Relaxed structures: HfO2

In HfO2, every O atom was replaced by S or Se. Each began in the structure of HfO2, and the atoms and the lattice relaxed within its symmetry.

HfO2 (Pnma), relaxed in HSE06 (VASP):
{"group": "Pnma", "cell": {"a": 5.502, "b": 3.296, "c": 6.431}, "sites": [["Hf", "4c", 0.2482, 0.25, 0.8915], ["O", "4c", 0.0218, 0.75, 0.6593], ["O", "4c", 0.1397, 0.75, 0.0759]]}

HfS2 (Pnma), relaxed in HSE06 (VASP):
{"group": "Pnma", "cell": {"a": 6.746, "b": 3.838, "c": 8.088}, "sites": [["Hf", "4c", 0.2461, 0.25, 0.884], ["S", "4c", 0.0223, 0.75, 0.655], ["S", "4c", 0.1392, 0.75, 0.0787]]}

HfS2 (Pnma), relaxed in PBEsol (Quantum ESPRESSO):
{"group": "Pnma", "cell": {"a": 6.78, "b": 3.771, "c": 8.088}, "sites": [["Hf", "4c", 0.2423, 0.25, 0.8779], ["S", "4c", 0.0253, 0.75, 0.6555], ["S", "4c", 0.1396, 0.75, 0.0764]]}

HfS2 (Pnma), relaxed in r2SCAN (VASP):
{"group": "Pnma", "cell": {"a": 6.757, "b": 3.873, "c": 8.129}, "sites": [["Hf", "4c", 0.2478, 0.25, 0.8865], ["S", "4c", 0.0201, 0.75, 0.6548], ["S", "4c", 0.139, 0.75, 0.08]]}

HfSe2 (Pnma), relaxed in HSE06 (VASP):
{"group": "Pnma", "cell": {"a": 7.118, "b": 3.994, "c": 8.622}, "sites": [["Hf", "4c", 0.2481, 0.25, 0.8873], ["Se", "4c", 0.0197, 0.75, 0.6527], ["Se", "4c", 0.1384, 0.75, 0.0832]]}

HfSe2 (Pnma), relaxed in r2SCAN (VASP):
{"group": "Pnma", "cell": {"a": 7.115, "b": 4.049, "c": 8.682}, "sites": [["Hf", "4c", 0.2492, 0.75, 0.3914], ["Se", "4c", 0.0163, 0.75, 0.6525], ["Se", "4c", 0.1381, 0.75, 0.0852]]}
